BaK2S2 (P-3m1)

BaK2S2 was built from BaAg2S2 (P-3m1) by replacing Ag by K.

The geometry is from PBEsol (GPAW, 500 eV cutoff) under symmetry constraints. Single-point runs followed with G0W0@PBEsol (VASP). Values from the machine-learned potential PET-OMAD-S+D3(BJ) and r2SCAN (GPAW) follow a separate relaxation.

Computing times, on virtual CPUs of a shared server
Method | k-points | One run
PBEsol (GPAW) | 7×7×4 | 45 s on 2 CPUs
r2SCAN (GPAW) | 7×7×4 | 2.4 min on 2 CPUs
PBE0 (VASP) | 4×4×2 | not given
G0W0@PBEsol (VASP) | 3×3×2 | not given
PET-OMAD-S+D3(BJ) | n/a | under 1 s on 1 CPU
One run is the wall time to compute the 5-atom cell from scratch, at fixed geometry with those k-points, plus any analysis of its bands, orbitals and charges, which differs between methods.

The G0W0@PBEsol gap is rough, as its k-mesh is coarse. The formation energy's elemental references include the S8 molecule.

Property | PBEsol | G0W0@PBEsol | PET-OMAD-S+D3(BJ) | r2SCAN
Band gap (eV) | 2.69 | 4.23 | n/a | 3.16
Formation energy (eV/atom) | −1.457 | n/a | −1.586 | n/a
Volume per atom (Å³) | 31.67 | n/a | 30.19 | 32.75
Bulk modulus (GPa) | 28 | n/a | 31 | 29
Harmonic-mean electron mass (m_e) | 0.322 | n/a | n/a | n/a
Shear modulus (GPa) | 14 | n/a | 13 | 14
Debye temperature from elasticity (K) | 229 | n/a | 221 | 230
Highest TO phonon at Γ (cm⁻¹) | 200 | n/a | 207 | n/a

In PBEsol the gap is indirect; the valence edge is mainly S p; the conduction edge is mainly S s and K s.

At 0 K, PBEsol finds no imaginary vibration at the zone centre.

Trigonal, P-3m1 (No. 164), with a = 4.805 Å, c = 7.919 Å
S 2d (1/3, 2/3, 0.214)
K 2d (2/3, 1/3, 0.368)
Ba 1a (0, 0, 0)

Ba has 6 S at 3.25 Å.